Relaxed structures: GeSi4C

In GeSi4C, one C atom in 6 was replaced by B or N. All runs used one cell of 36 atoms, in which the atoms and the lattice relaxed.

B substituting for C in GeSi4C (Cm), 1 in 6, relaxed in PBE (VASP):
36
Lattice="-6.111 -5.3431 0.0267 6.111 -5.3431 -0.0267 -4.4854 0 9.4725" pbc="T T T"
C -2.161 -7.129 0.405
C 3.95 -5.339 0.378
C -2.168 -3.562 0.41
Ge -4.176 -7.125 0.738
Ge 1.935 -5.343 0.711
Ge -4.165 -3.562 0.768
Si -1.237 -7.138 2.09
Si 1.12 -7.103 2.053
Si -4.991 -5.365 2.08
Si 4.874 -5.33 2.063
Si -1.276 -3.562 2.107
Si 1.081 -3.562 2.052
Si -1.771 -8.905 3.521
Si -1.752 -5.373 3.501
Si -1.752 -1.751 3.501
Si 2.107 -7.06 4.186
Si -4.004 -5.407 4.212
Si 2.082 -3.562 4.191
C -4.422 -7.162 5.144
C 1.689 -5.306 5.117
B -4.416 -3.562 5.116
Ge -6.434 -7.123 5.483
Ge -0.323 -5.344 5.456
Ge -6.446 -3.562 5.481
Si -3.528 -7.116 6.843
Si -1.179 -7.133 6.795
Si 2.583 -5.352 6.817
Si -7.29 -5.335 6.822
Si -1.142 -3.562 6.815
Si -3.489 -3.562 6.87
Si -3.969 -8.905 8.272
Si -3.988 -5.334 8.27
Si -3.988 -1.79 8.27
Si -6.225 -8.905 8.958
Si -6.251 -5.34 8.953
Si -6.251 -1.784 8.953

N substituting for C in GeSi4C (Cm), 1 in 6, relaxed in PBE (VASP):
36
Lattice="-6.0601 -5.4725 -0.0126 6.0601 -5.4725 0.0126 -4.3881 0 9.2503" pbc="T T T"
C -2.153 -7.294 0.373
C 3.907 -5.475 0.386
C -2.147 -3.648 0.383
Ge -4.155 -7.301 0.713
Ge 1.905 -5.469 0.726
Ge -4.143 -3.648 0.766
Si 1.107 -7.284 2.028
Si -4.953 -5.486 2.015
Si 1.107 -3.648 2.007
Si -1.255 -7.289 2.057
Si 4.805 -5.481 2.07
Si -1.26 -3.648 2.073
Si -1.702 -9.121 3.4
Si -1.716 -5.475 3.435
Si -1.716 -1.822 3.435
Si -3.946 -9.121 4.12
Si -3.956 -5.595 4.146
Si 2.104 -7.175 4.159
C -4.335 -7.357 5.009
C 1.725 -5.412 5.021
N -4.339 -3.648 5.008
Ge -6.341 -3.648 5.331
Ge -6.334 -7.313 5.354
Ge -0.274 -5.456 5.367
Si -1.062 -7.294 6.622
Si -7.122 -5.476 6.609
Si -3.466 -3.648 6.631
Si -1.11 -3.648 6.624
Si -3.429 -7.32 6.687
Si 2.631 -5.449 6.7
Si -3.903 -5.469 8.009
Si -3.903 -1.828 8.009
Si -3.892 -9.121 8.074
Si -6.153 -9.121 8.734
Si -6.142 -5.471 8.738
Si -6.142 -1.826 8.738
